Pb4Zr3TiO12 (Cm)

The starting structure is a calculated one from the Open Quantum Materials Database.

Method
HSE06: hybrid DFT (our DFT code), gave the structure
MACE-MPA-0: machine-learned potential, relaxed for itself
r2SCAN+rVV10: meta-GGA DFT (our DFT code), relaxed for itself
Hartree-Fock: Hartree-Fock theory (our DFT code), relaxed for itself

Computing times, on virtual CPUs of a shared AMD EPYC server
Method | k-points | One run
HSE06 (our DFT code) | 3×3×5 | 2.6 min on 2 CPUs
r2SCAN (our DFT code) | 3×3×5 | 1.7 min on 1 CPU
r2SCAN+rVV10 (our DFT code) | 3×3×5 | 40 s on 4 CPUs
Hartree-Fock (our DFT code) | 2×2×3 | 5.4 min on 1 CPU
G0W0@r2SCAN (VASP) | 2×2×3 | not given
evGW@r2SCAN (VASP) | 1×1×2 | not given
MACE-MPA-0 | n/a | under 1 s on 1 CPU
One run is the wall time to compute the 20-atom cell from scratch, at fixed geometry with those k-points, plus any analysis of its bands, orbitals and charges, which differs between methods. Semilocal runs correct the energies, forces and stresses of Hartree-Fock (our DFT code) for a coarse k-mesh, and a single run's time leaves them out.

Hartree-Fock is exact exchange with no correlation, and so no screening.

Properties
Formation energy (eV/atom): HSE06 gives −2.491, MACE-MPA-0 gives −2.555, r2SCAN+rVV10 gives −2.726
Bulk modulus (GPa): MACE-MPA-0 gives 110, Hartree-Fock gives 127
Shear modulus (GPa): MACE-MPA-0 gives 40, Hartree-Fock gives 67

Stability
At 0 K, PBEsol in our DFT code finds a vibration that is very soft or unstable, though Hartree-Fock finds no imaginary vibration at the zone centre.

Structure
data_Pb4Zr3TiO12
_symmetry_space_group_name_H-M 'Cm'
_symmetry_Int_Tables_number 8
_cell_length_a 11.695
_cell_length_b 11.592
_cell_length_c 4.186
_cell_angle_alpha 90
_cell_angle_beta 91.15
_cell_angle_gamma 90
loop_
_atom_site_label
_atom_site_fract_x
_atom_site_fract_y
_atom_site_fract_z
O1 0.2042 0 0.0978
O2 0.6985 0 0.067
O3 0.0787 0.3809 0.593
O4 0.0861 0.1173 0.5976
O5 0.325 0.1223 0.5896
O6 0.3294 0.366 0.5938
O7 0.4491 0.2469 0.0644
Ti1 0.2228 0 0.524
Zr1 0.7181 0 0.5455
Zr2 0.4695 0.2523 0.5442
Pb1 0.0014 0 0.9903
Pb2 0.4906 0 0.9921
Pb3 0.2409 0.2432 0.9848

Zr has 6 O at 2.01 to 2.27 Å; Ti has 6 O at 1.79 to 2.42 Å; Pb has 3 O at 2.37 to 2.45 Å.